Computed properties of Ni2SeS (P-3m1)

Ni2SeS was built from NiS (P63mc) by making a 2 + 2 superlattice of S and Se (0001) planes.

Method
VASP relaxed the cell in PBE, with PBE PAW potentials (S, Ni, Se), a 450 eV cutoff, Gaussian smearing of 0.1 eV. A copy was also relaxed with the machine-learned potential PET-OMat-S.

Computing times, on virtual CPUs of a shared server
Method | k-points | One run
PBE (VASP) | 13×13×4 | 2.3 min on 4 CPUs
r2SCAN+rVV10 (VASP) | 13×13×4 | 24 min on 4 CPUs
PET-OMat-S | n/a | under 1 s on 1 CPU
One run is the wall time to compute the 8-atom cell from scratch, at fixed geometry with those k-points, plus any analysis of its bands, orbitals and charges, which differs between methods.

The density of states is a broadened average over interpolated bands, and can be 20% or more from the value at the Fermi level itself. The properties listed below are for a state with no moment on Ni. The formation energy's elemental references include the S8 molecule. The k-mesh alone can make changes of about 3% in the density of states, so its trend here is hardly resolved.

Structure
{"space_group": "P-3m1 (No. 164)", "abc_angstrom": [3.569, 3.569, 10.487], "angles": [90, 90, 120], "sites": [["Se", "2d", 0.6667, 0.3333, 0.1298], ["S", "2d", 0.3333, 0.6667, 0.3794], ["Ni", "2c", 0, 0, 0.2595], ["Ni", "1a", 0, 0, 0], ["Ni", "1b", 0, 0, 0.5]]}

Stability
At 0 K, PET-OMat-S finds no imaginary vibration in a supercell of 32 atoms.

Properties
Method | Formation energy (eV/atom) | Volume per atom (Å³) | Bulk modulus (GPa) | Density of states within 0.4 eV of E_F (states/eV per atom)
PBE | −0.238 | 14.46 | n/a | 0.76
PET-OMat-S | −0.239 | 14.41 | 118 | n/a

It has no band gap in PBE, and the states at the Fermi level are mainly Ni d.